Tetragonal Pd2CuZn5 from first principles

Pd2CuZn5 was derived from Ni2CuZn5 (I4/mmm) by replacing Ni by Pd.

The DFT code relaxed the cell in r2SCAN, with the DFT code's soft PAW datasets, plane waves to 500 eV, Gaussian smearing of 0.1 eV. A copy was also relaxed with the hybrid HSE06 and PBEsol.

Computing times, on virtual CPUs of a shared AMD EPYC server
Method | k-points | One run
r2SCAN | 10×10×10 | 88 s on 1 CPU
PBEsol | 10×10×10 | 53 s on 1 CPU
r2SCAN+rVV10 | 10×10×10 | 46 s on 1 CPU
HSE06 | 8×8×8 | 45 s on 8 CPUs
One run is the wall time to compute the 8-atom cell from scratch, at fixed geometry with those k-points, plus any analysis of its bands, orbitals and charges, which differs between methods.

The resistivity is only the part that phonons cause in a perfect, ordered crystal, by the Boltzmann equation with harmonic phonons and no thermal expansion. In tests, half of 74 compounds measured 1.1 to 2 times r2SCAN's value, or 1.2 to 2.1 times PBEsol's, in part from their defects. A quarter measured more, carbides often several times as much, and a few about a third less than was computed. The mean over directions is the inverse of the mean conductivity, and is near a polycrystal's value. HSE06 tends to make a metal's bands too wide and its moments too large, so a GGA is often nearer to measurement.

Method | Formation energy (eV/atom) | Volume per atom (Å³) | Resistivity from phonons at 300 K (mean over directions), in μΩ cm | Bulk modulus (GPa)
r2SCAN | −0.339 | 13.58 | 8.02 | n/a
HSE06 | −0.415 | 14.01 | n/a | n/a
PBEsol | −0.332 | 13.38 | 7.87 | 143

It has no band gap in r2SCAN. It has none in HSE06 either.

At 0 K, r2SCAN finds no imaginary vibration in a supercell of 64 atoms.

The crystal is tetragonal (I4/mmm). Its primitive cell in extended XYZ format, in Å:
8
Lattice="-2.7279 2.7279 3.6502 2.7279 -2.7279 3.6502 2.7279 2.7279 -3.6502" pbc="T T T"
Pd 0 2.728 0
Pd 2.728 0 0
Cu 0 0 0
Zn 0 0 3.65
Zn 1.364 1.364 1.825
Zn -1.364 1.364 1.825
Zn 1.364 1.364 -1.825
Zn 1.364 -1.364 1.825